Relaxed structures: TiWCu

In TiWCu, a fraction x of the W atoms was replaced by Nb. Every composition used one cell of 12 atoms with 4 of these sites, and the atoms and the lattice relaxed.

TiWCu (P4/nmm), relaxed in PBEsol (our DFT code):
{"group": "P4/nmm", "origin": 2, "cell": {"a": 3.129, "c": 8.769}, "sites": [["Cu", "2c", 0.25, 0.25, 0.9281], ["Ti", "2c", 0.25, 0.25, 0.2307], ["W", "2c", 0.25, 0.25, 0.5873]]}

TiWCu (P4/nmm), relaxed in BEEF-vdW (VASP):
{"group": "P4/nmm", "origin": 2, "cell": {"a": 3.172, "c": 8.926}, "sites": [["Cu", "2c", 0.25, 0.25, 0.0733], ["Ti", "2c", 0.25, 0.25, 0.7667], ["W", "2c", 0.25, 0.25, 0.4132]]}

TiWCu (P4/nmm), relaxed in r2SCAN+D3(BJ) (our DFT code):
{"group": "P4/nmm", "origin": 2, "cell": {"a": 3.129, "c": 8.778}, "sites": [["Cu", "2c", 0.25, 0.25, 0.0716], ["Ti", "2c", 0.25, 0.25, 0.77], ["W", "2c", 0.25, 0.25, 0.413]]}

TiWCu (P4/nmm), relaxed in HSE06 (our DFT code):
{"group": "P4/nmm", "origin": 2, "cell": {"a": 3.147, "c": 8.874}, "sites": [["Cu", "2c", 0.25, 0.25, 0.9276], ["Ti", "2c", 0.25, 0.25, 0.2333], ["W", "2c", 0.25, 0.25, 0.5859]]}

TiWCu (P4/nmm), relaxed in AM05 (SIESTA):
{"group": "P4/nmm", "origin": 2, "cell": {"a": 3.125, "c": 8.801}, "sites": [["Cu", "2c", 0.25, 0.25, 0.0719], ["Ti", "2c", 0.25, 0.25, 0.7695], ["W", "2c", 0.25, 0.25, 0.4128]]}

Ti4NbW3Cu4 (I4mm), relaxed in PBEsol (our DFT code):
{"group": "I4mm", "cell": {"a": 4.449, "c": 17.563}, "sites": [["Cu", "2a", 0, 0, 0.2151], ["Cu", "2a", 0, 0, 0.7144], ["Cu", "4b", 0, 0.5, 0.2861], ["Nb", "2a", 0, 0, 0.0434], ["Ti", "2a", 0, 0, 0.3661], ["Ti", "2a", 0, 0, 0.8655], ["Ti", "4b", 0, 0.5, 0.1354], ["W", "2a", 0, 0, 0.5422], ["W", "4b", 0, 0.5, 0.4552]]}

Ti2NbWCu2 (P4mm), relaxed in r2SCAN (our DFT code):
{"group": "P4mm", "cell": {"a": 3.177, "c": 8.915}, "sites": [["Cu", "1a", 0, 0, 0.0724], ["Cu", "1b", 0.5, 0.5, 0.9317], ["Nb", "1b", 0.5, 0.5, 0.5835], ["Ti", "1a", 0, 0, 0.7743], ["Ti", "1b", 0.5, 0.5, 0.2317], ["W", "1a", 0, 0, 0.4064]]}

Ti2NbWCu2 (P4mm), relaxed in PBEsol (our DFT code):
{"group": "P4mm", "cell": {"a": 3.159, "c": 8.832}, "sites": [["Cu", "1a", 0, 0, 0.0723], ["Cu", "1b", 0.5, 0.5, 0.9312], ["Nb", "1b", 0.5, 0.5, 0.5844], ["Ti", "1a", 0, 0, 0.7735], ["Ti", "1b", 0.5, 0.5, 0.2317], ["W", "1a", 0, 0, 0.4068]]}

Ti2NbWCu2 (P4mm), relaxed in BEEF-vdW (VASP):
{"group": "P4mm", "cell": {"a": 3.207, "c": 8.99}, "sites": [["Cu", "1a", 0, 0, 0.074], ["Cu", "1b", 0.5, 0.5, 0.9296], ["Nb", "1b", 0.5, 0.5, 0.5838], ["Ti", "1a", 0, 0, 0.771], ["Ti", "1b", 0.5, 0.5, 0.2343], ["W", "1a", 0, 0, 0.4073]]}

Ti2NbWCu2 (P4mm), relaxed in r2SCAN+D3(BJ) (our DFT code):
{"group": "P4mm", "cell": {"a": 3.158, "c": 8.853}, "sites": [["Cu", "1a", 0, 0, 0.0721], ["Cu", "1b", 0.5, 0.5, 0.9317], ["Nb", "1b", 0.5, 0.5, 0.5843], ["Ti", "1a", 0, 0, 0.7746], ["Ti", "1b", 0.5, 0.5, 0.231], ["W", "1a", 0, 0, 0.4063]]}

Ti2NbWCu2 (P4mm), relaxed in HSE06 (our DFT code):
{"group": "P4mm", "cell": {"a": 3.178, "c": 8.964}, "sites": [["Cu", "1a", 0, 0, 0.0734], ["Cu", "1b", 0.5, 0.5, 0.931], ["Nb", "1b", 0.5, 0.5, 0.5822], ["Ti", "1a", 0, 0, 0.7713], ["Ti", "1b", 0.5, 0.5, 0.2354], ["W", "1a", 0, 0, 0.4069]]}

Ti2NbWCu2 (P4mm), relaxed in AM05 (SIESTA):
{"group": "P4mm", "cell": {"a": 3.154, "c": 8.864}, "sites": [["Cu", "1a", 0, 0, 0.0722], ["Cu", "1b", 0.5, 0.5, 0.9309], ["Nb", "1b", 0.5, 0.5, 0.5846], ["Ti", "1a", 0, 0, 0.7737], ["Ti", "1b", 0.5, 0.5, 0.2316], ["W", "1a", 0, 0, 0.407]]}

Ti4Nb3WCu4 (I4mm), relaxed in PBEsol (our DFT code):
{"group": "I4mm", "cell": {"a": 4.489, "c": 17.721}, "sites": [["Cu", "2a", 0, 0, 0.286], ["Cu", "2a", 0, 0, 0.7851], ["Cu", "4b", 0, 0.5, 0.2154], ["Nb", "2a", 0, 0, 0.9545], ["Nb", "4b", 0, 0.5, 0.0433], ["Ti", "2a", 0, 0, 0.1373], ["Ti", "2a", 0, 0, 0.6362], ["Ti", "4b", 0, 0.5, 0.3647], ["W", "2a", 0, 0, 0.4541]]}

TiNbCu (P4/nmm), relaxed in PBEsol (our DFT code):
{"group": "P4/nmm", "origin": 2, "cell": {"a": 3.189, "c": 8.896}, "sites": [["Cu", "2c", 0.25, 0.25, 0.0698], ["Nb", "2c", 0.25, 0.25, 0.4103], ["Ti", "2c", 0.25, 0.25, 0.7735]]}

TiNbCu (P4/nmm), relaxed in BEEF-vdW (VASP):
{"group": "P4/nmm", "origin": 2, "cell": {"a": 3.245, "c": 9.039}, "sites": [["Cu", "2c", 0.25, 0.25, 0.9284], ["Nb", "2c", 0.25, 0.25, 0.5892], ["Ti", "2c", 0.25, 0.25, 0.2292]]}

TiNbCu (P4/nmm), relaxed in r2SCAN+D3(BJ) (our DFT code):
{"group": "P4/nmm", "origin": 2, "cell": {"a": 3.193, "c": 8.903}, "sites": [["Cu", "2c", 0.25, 0.25, 0.9304], ["Nb", "2c", 0.25, 0.25, 0.5897], ["Ti", "2c", 0.25, 0.25, 0.2257]]}

TiNbCu (P4/nmm), relaxed in HSE06 (our DFT code):
{"group": "P4/nmm", "origin": 2, "cell": {"a": 3.222, "c": 8.976}, "sites": [["Cu", "2c", 0.25, 0.25, 0.0705], ["Nb", "2c", 0.25, 0.25, 0.4117], ["Ti", "2c", 0.25, 0.25, 0.7704]]}

TiNbCu (P4/nmm), relaxed in AM05 (SIESTA):
{"group": "P4/nmm", "origin": 2, "cell": {"a": 3.183, "c": 8.929}, "sites": [["Cu", "2c", 0.25, 0.25, 0.0697], ["Nb", "2c", 0.25, 0.25, 0.41], ["Ti", "2c", 0.25, 0.25, 0.7738]]}
